Relaxed structures: AgAlSSe

In strained AgAlSSe, one Se atom in 7 was replaced by As or Sb. All runs used one cell of 28 atoms, in which the atoms and the lattice normal to the strained plane relaxed.

AgAlSSe (R3m), under +3% of biaxial strain in the (0001) plane (on the ordered crystal's own axes), relaxed in PBE (VASP):
{"group": "R3m", "cell": {"a": 4.208, "c": 19.563}, "sites": [["Ag", "3a", 0, 0, 0.516], ["Al", "3a", 0, 0, 0.9878], ["S", "3a", 0, 0, 0.8766], ["Se", "3a", 0, 0, 0.3696]]}

As substituting for Se in AgAlSSe (R3m), under +3% of biaxial strain in the (0001) plane (on the ordered crystal's own axes), 1 in 7, relaxed in PBE (VASP):
{"group": "R3", "cell": {"a": 11.134, "c": 19.596}, "sites": [["Ag", "3a", 0, 0, 0.0642], ["Ag", "9b", 0.0525, 0.2398, 0.7211], ["Ag", "9b", 0.1449, 0.7143, 0.0538], ["Al", "3a", 0, 0, 0.5828], ["Al", "9b", 0.0461, 0.2273, 0.2501], ["Al", "9b", 0.1447, 0.7151, 0.5826], ["As", "3a", 0, 0, 0.1979], ["S", "3a", 0, 0, 0.695], ["S", "9b", 0.0489, 0.242, 0.3626], ["S", "9b", 0.1426, 0.7114, 0.6944], ["Se", "9b", 0.0479, 0.2374, 0.8694], ["Se", "9b", 0.1425, 0.7124, 0.2027]]}

Sb substituting for Se in AgAlSSe (R3m), under +3% of biaxial strain in the (0001) plane (on the ordered crystal's own axes), 1 in 7, relaxed in PBE (VASP):
{"group": "R3", "cell": {"a": 11.134, "c": 19.823}, "sites": [["Ag", "3a", 0, 0, 0.0552], ["Ag", "9b", 0.0553, 0.2401, 0.7221], ["Ag", "9b", 0.1475, 0.7137, 0.0532], ["Al", "3a", 0, 0, 0.5842], ["Al", "9b", 0.0497, 0.2405, 0.252], ["Al", "9b", 0.1433, 0.713, 0.5827], ["S", "3a", 0, 0, 0.6954], ["S", "9b", 0.0495, 0.2452, 0.3638], ["S", "9b", 0.139, 0.7094, 0.6932], ["Sb", "3a", 0, 0, 0.1936], ["Se", "9b", 0.0438, 0.2342, 0.8701], ["Se", "9b", 0.1448, 0.711, 0.2033]]}
